Computed properties of La4SeO3 (Pm-3m)

La4SeO3 was derived from LaSe (Fm-3m) by replacing 75% of the Se by O in an ordered pattern.

How was it computed?
VASP relaxed the cell in PBEsol, with PBE PAW potentials (O, Se, La), a 520 eV cutoff, Gaussian smearing of 0.1 eV. A copy was also relaxed with the machine-learned potential PET-OMAD-S.

Computing times, on virtual CPUs of a shared Intel Xeon server
Method | k-points | One run
PBEsol (VASP) | 6×6×6 | 2 min on 1 CPU
r2SCAN (VASP) | 6×6×6 | 2.9 min on 2 CPUs
HSE06 (VASP) | 6×6×6 | 15 min on 16 CPUs
HSEsol (VASP) | 6×6×6 | 17 min on 16 CPUs
PET-OMAD-S | n/a | under 1 s on 1 CPU
One run is the wall time to compute the 8-atom cell from scratch, at fixed geometry with those k-points, plus any analysis of its bands, orbitals and charges, which differs between methods. HSE06 (VASP) takes its exact exchange from every second k-point along each axis. HSEsol (VASP) takes its exact exchange from every second k-point along each axis.

The thermal expansion is from quasi-harmonic theory to first order, for the perfect crystal. Against 85 measured crystals, PBEsol's mean coefficient was typically 8% off in insulators and 12% in metals, mostly too low, and one time in ten a quarter off or more. The phonons were computed in supercells, with k-meshes of their own and a smearing of 0.3 eV. The heat capacity is that of harmonic phonons and any free electrons at the static lattice, with the work of expansion. Against 97 measured crystals, PBEsol's heat capacity was typically 1.5% off, and one time in ten 5% or more.

Where are the atoms?
data_La4SeO3
_symmetry_space_group_name_H-M 'Pm-3m'
_symmetry_Int_Tables_number 221
_cell_length_a 5.413
_cell_length_b 5.413
_cell_length_c 5.413
_cell_angle_alpha 90
_cell_angle_beta 90
_cell_angle_gamma 90
loop_
_atom_site_label
_atom_site_fract_x
_atom_site_fract_y
_atom_site_fract_z
O1 0 0.5 0.5
Se1 0 0 0
La1 0 0 0.5
La2 0.5 0.5 0.5

What does the calculation predict?
Property | Method and value
Formation energy (eV/atom) | PBEsol gives −2.401
Volume per atom (Å³) | PBEsol gives 19.82, PET-OMAD-S gives 20.33
Mean linear thermal expansion coefficient at 300 K (10⁻⁶/K) | PBEsol gives 22.0
Heat capacity at constant pressure at 300 K (J/(K·mol of atoms)) | PBEsol gives 25.7

It has no band gap in PBEsol, and the states at the Fermi level are mainly La d and La f. It has none in HSE06 or HSEsol either.

What is known of its stability?
At 0 K, PBEsol finds no imaginary vibration at the zone centre, though PET-OMAD-S finds it unstable, with imaginary vibration at the zone centre (down to 102i cm⁻¹). Its PBEsol energy of mixing from LaSe and LaO in the Fm-3m structure is +354 meV/atom.